Relaxed structures: PtAu2Sn3

In PtAu2Sn3, one Sn atom in 12 was replaced by Ga, Ge or In. All runs used one cell of 24 atoms, in which the atoms and the lattice relaxed.

PtAu2Sn3 (R-3c), relaxed in r2SCAN:
{"group": "R-3c", "cell": {"a": 7.336, "c": 16.888}, "sites": [["Au", "12c", 0, 0, 0.1688], ["Pt", "6b", 0, 0, 0], ["Sn", "18e", 0, 0.3447, 0.25]]}

PtAu2Sn3 (R-3c), relaxed in PBEsol:
{"group": "R-3c", "cell": {"a": 7.306, "c": 16.743}, "sites": [["Au", "12c", 0, 0, 0.1686], ["Pt", "6b", 0, 0, 0], ["Sn", "18e", 0, 0.344, 0.25]]}

PtAu2Sn3 (R-3c), relaxed in HSE06:
{"group": "R-3c", "cell": {"a": 7.326, "c": 16.858}, "sites": [["Au", "12c", 0, 0, 0.1689], ["Pt", "6b", 0, 0, 0], ["Sn", "18e", 0, 0.3452, 0.25]]}

Ga substituting for Sn in PtAu2Sn3 (R-3c), 1 in 12, relaxed in r2SCAN:
{"group": "C2", "cell": {"a": 12.635, "b": 7.273, "c": 12.015, "beta": 110.49}, "sites": [["Au", "4c", 0.0395, 0.6386, 0.6199], ["Au", "4c", 0.041, 0.125, 0.1226], ["Au", "4c", 0.1998, 0.116, 0.6252], ["Au", "4c", 0.2075, 0.6304, 0.1301], ["Ga", "2b", 0, 0.974, 0.5], ["Pt", "4c", 0.1213, 0.1197, 0.3778], ["Pt", "4c", 0.1258, 0.6194, 0.874], ["Sn", "2a", 0, 0.4692, 0], ["Sn", "4c", 0.0764, 0.2989, 0.7467], ["Sn", "4c", 0.0791, 0.7962, 0.2514], ["Sn", "4c", 0.1713, 0.953, 0.995], ["Sn", "4c", 0.1724, 0.4527, 0.5002], ["Sn", "4c", 0.2488, 0.2784, 0.2505]]}

Ga substituting for Sn in PtAu2Sn3 (R-3c), 1 in 12, relaxed in PBEsol:
{"group": "C2", "cell": {"a": 12.591, "b": 7.246, "c": 11.915, "beta": 110.61}, "sites": [["Au", "4c", 0.04, 0.6391, 0.6202], ["Au", "4c", 0.0408, 0.1245, 0.1229], ["Au", "4c", 0.2001, 0.1161, 0.6251], ["Au", "4c", 0.208, 0.6297, 0.1298], ["Ga", "2b", 0, 0.973, 0.5], ["Pt", "4c", 0.1212, 0.1198, 0.3776], ["Pt", "4c", 0.1255, 0.62, 0.874], ["Sn", "2a", 0, 0.4685, 0], ["Sn", "4c", 0.0767, 0.299, 0.7465], ["Sn", "4c", 0.08, 0.7952, 0.2517], ["Sn", "4c", 0.1711, 0.9533, 0.9956], ["Sn", "4c", 0.1719, 0.4534, 0.5001], ["Sn", "4c", 0.2484, 0.2791, 0.2501]]}

Ga substituting for Sn in PtAu2Sn3 (R-3c), 1 in 12, relaxed in HSE06:
{"group": "C2", "cell": {"a": 12.626, "b": 7.263, "c": 11.996, "beta": 110.53}, "sites": [["Au", "4c", 0.0401, 0.6379, 0.62], ["Au", "4c", 0.0414, 0.1245, 0.1226], ["Au", "4c", 0.2008, 0.1155, 0.6257], ["Au", "4c", 0.2071, 0.632, 0.1299], ["Ga", "2b", 0, 0.9754, 0.5], ["Pt", "4c", 0.1213, 0.1206, 0.3775], ["Pt", "4c", 0.1259, 0.6185, 0.8742], ["Sn", "2a", 0, 0.4693, 0], ["Sn", "4c", 0.0763, 0.2986, 0.7467], ["Sn", "4c", 0.0787, 0.796, 0.2518], ["Sn", "4c", 0.1712, 0.9532, 0.9938], ["Sn", "4c", 0.1727, 0.4525, 0.5007], ["Sn", "4c", 0.2485, 0.2783, 0.2497]]}

Ge substituting for Sn in PtAu2Sn3 (R-3c), 1 in 12, relaxed in r2SCAN:
{"group": "C2", "cell": {"a": 12.629, "b": 7.297, "c": 12.0, "beta": 110.27}, "sites": [["Au", "4c", 0.0406, 0.8751, 0.6226], ["Au", "4c", 0.0408, 0.3866, 0.1202], ["Au", "4c", 0.2041, 0.8665, 0.1268], ["Au", "4c", 0.2075, 0.3797, 0.629], ["Ge", "2a", 0, 0.7238, 0], ["Pt", "4c", 0.1179, 0.8691, 0.8782], ["Pt", "4c", 0.1269, 0.3718, 0.3744], ["Sn", "2b", 0, 0.2191, 0.5], ["Sn", "4c", 0.078, 0.5462, 0.7503], ["Sn", "4c", 0.078, 0.0506, 0.2475], ["Sn", "4c", 0.1713, 0.7032, 0.4958], ["Sn", "4c", 0.1727, 0.2018, 0.0016], ["Sn", "4c", 0.2473, 0.0279, 0.7515]]}

Ge substituting for Sn in PtAu2Sn3 (R-3c), 1 in 12, relaxed in PBEsol:
{"group": "C2", "cell": {"a": 12.566, "b": 7.273, "c": 11.905, "beta": 110.36}, "sites": [["Au", "4c", 0.0404, 0.8747, 0.6228], ["Au", "4c", 0.0407, 0.3875, 0.1205], ["Au", "4c", 0.2037, 0.8667, 0.1265], ["Au", "4c", 0.2081, 0.3788, 0.6288], ["Ge", "2a", 0, 0.7224, 0], ["Pt", "4c", 0.1183, 0.8691, 0.8781], ["Pt", "4c", 0.1265, 0.372, 0.3744], ["Sn", "2b", 0, 0.2179, 0.5], ["Sn", "4c", 0.0781, 0.051, 0.2473], ["Sn", "4c", 0.0789, 0.5458, 0.7504], ["Sn", "4c", 0.171, 0.7029, 0.4964], ["Sn", "4c", 0.1722, 0.2022, 0.0014], ["Sn", "4c", 0.2473, 0.029, 0.7512]]}

Ge substituting for Sn in PtAu2Sn3 (R-3c), 1 in 12, relaxed in HSE06:
{"group": "C2", "cell": {"a": 12.61, "b": 7.292, "c": 11.973, "beta": 110.3}, "sites": [["Au", "4c", 0.0406, 0.875, 0.6224], ["Au", "4c", 0.0406, 0.3877, 0.1202], ["Au", "4c", 0.2043, 0.8652, 0.1269], ["Au", "4c", 0.2074, 0.3811, 0.6291], ["Ge", "2a", 0, 0.7242, 0], ["Pt", "4c", 0.1178, 0.8694, 0.878], ["Pt", "4c", 0.127, 0.3707, 0.3743], ["Sn", "2b", 0, 0.2191, 0.5], ["Sn", "4c", 0.0777, 0.0511, 0.247], ["Sn", "4c", 0.0778, 0.5464, 0.7501], ["Sn", "4c", 0.1712, 0.7028, 0.4948], ["Sn", "4c", 0.1729, 0.2012, 0.0022], ["Sn", "4c", 0.247, 0.0277, 0.751]]}

In substituting for Sn in PtAu2Sn3 (R-3c), 1 in 12, relaxed in r2SCAN:
{"group": "C2", "cell": {"a": 12.706, "b": 7.315, "c": 12.044, "beta": 110.74}, "sites": [["Au", "4c", 0.0399, 0.6238, 0.6217], ["Au", "4c", 0.0422, 0.1254, 0.1219], ["Au", "4c", 0.2076, 0.1255, 0.6274], ["Au", "4c", 0.2084, 0.6272, 0.1287], ["In", "2b", 0, 0.9694, 0.5], ["Pt", "4c", 0.1246, 0.6227, 0.8749], ["Pt", "4c", 0.1274, 0.1259, 0.3747], ["Sn", "2a", 0, 0.4697, 0], ["Sn", "4c", 0.0767, 0.2946, 0.7497], ["Sn", "4c", 0.0777, 0.798, 0.2513], ["Sn", "4c", 0.172, 0.9531, 0.9981], ["Sn", "4c", 0.1725, 0.453, 0.4991], ["Sn", "4c", 0.2482, 0.7812, 0.7498]]}

In substituting for Sn in PtAu2Sn3 (R-3c), 1 in 12, relaxed in PBEsol:
{"group": "C2", "cell": {"a": 12.66, "b": 7.287, "c": 11.946, "beta": 110.83}, "sites": [["Au", "4c", 0.0402, 0.624, 0.6219], ["Au", "4c", 0.042, 0.1253, 0.1221], ["Au", "4c", 0.2078, 0.1251, 0.6272], ["Au", "4c", 0.2083, 0.6272, 0.1284], ["In", "2b", 0, 0.9688, 0.5], ["Pt", "4c", 0.1246, 0.6227, 0.8749], ["Pt", "4c", 0.1272, 0.126, 0.3747], ["Sn", "2a", 0, 0.4691, 0], ["Sn", "4c", 0.0771, 0.2944, 0.7493], ["Sn", "4c", 0.0781, 0.7975, 0.2514], ["Sn", "4c", 0.1717, 0.9535, 0.9982], ["Sn", "4c", 0.172, 0.4534, 0.4994], ["Sn", "4c", 0.2485, 0.7818, 0.75]]}

In substituting for Sn in PtAu2Sn3 (R-3c), 1 in 12, relaxed in HSE06:
{"group": "C2", "cell": {"a": 12.694, "b": 7.304, "c": 12.027, "beta": 110.76}, "sites": [["Au", "4c", 0.0402, 0.6228, 0.6217], ["Au", "4c", 0.0425, 0.1254, 0.1219], ["Au", "4c", 0.2081, 0.1257, 0.6277], ["Au", "4c", 0.2082, 0.6275, 0.1287], ["In", "2b", 0, 0.97, 0.5], ["Pt", "4c", 0.1246, 0.6228, 0.875], ["Pt", "4c", 0.1275, 0.1263, 0.3747], ["Sn", "2a", 0, 0.4702, 0], ["Sn", "4c", 0.0765, 0.2943, 0.7499], ["Sn", "4c", 0.0773, 0.7981, 0.2514], ["Sn", "4c", 0.1721, 0.9532, 0.9979], ["Sn", "4c", 0.1728, 0.4529, 0.4992], ["Sn", "4c", 0.2481, 0.7811, 0.75]]}
